Relaxed structures: Co6PdNi

In Co6PdNi, every Ni atom was replaced by Fe, Cu or Ru. Each began in the structure of Co6PdNi, and the atoms and the lattice relaxed within its symmetry.

Co6PdNi (Pmm2), spin-polarized, relaxed in r2SCAN-L (VASP):
{"group": "Pmm2", "cell": {"a": 2.543, "b": 8.184, "c": 4.357}, "sites": [["Co", "1b", 0, 0.5, 0.0026], ["Co", "1d", 0.5, 0.5, 0.4959], ["Co", "2g", 0, 0.2562, 0.3397], ["Co", "2h", 0.5, 0.2628, 0.8306], ["Ni", "1c", 0.5, 0, 0.4982], ["Pd", "1a", 0, 0, 0.996]]}

Co6PdRu (Pmm2), spin-polarized, relaxed in r2SCAN (VASP):
{"group": "Pmm2", "cell": {"a": 2.543, "b": 8.187, "c": 4.54}, "sites": [["Co", "1b", 0, 0.5, 0.0234], ["Co", "1d", 0.5, 0.5, 0.5107], ["Co", "2g", 0, 0.261, 0.3288], ["Co", "2h", 0.5, 0.2653, 0.8243], ["Pd", "1a", 0, 0, 0.996], ["Ru", "1c", 0.5, 0, 0.497]]}

Co6PdRu (Pmm2), spin-polarized, relaxed in r2SCAN-L (VASP):
{"group": "Pmm2", "cell": {"a": 2.56, "b": 8.181, "c": 4.528}, "sites": [["Co", "1b", 0, 0.5, 0.0084], ["Co", "1d", 0.5, 0.5, 0.5042], ["Co", "2g", 0, 0.2606, 0.3326], ["Co", "2h", 0.5, 0.2655, 0.8294], ["Pd", "1a", 0, 0, 0.9979], ["Ru", "1c", 0.5, 0, 0.4989]]}
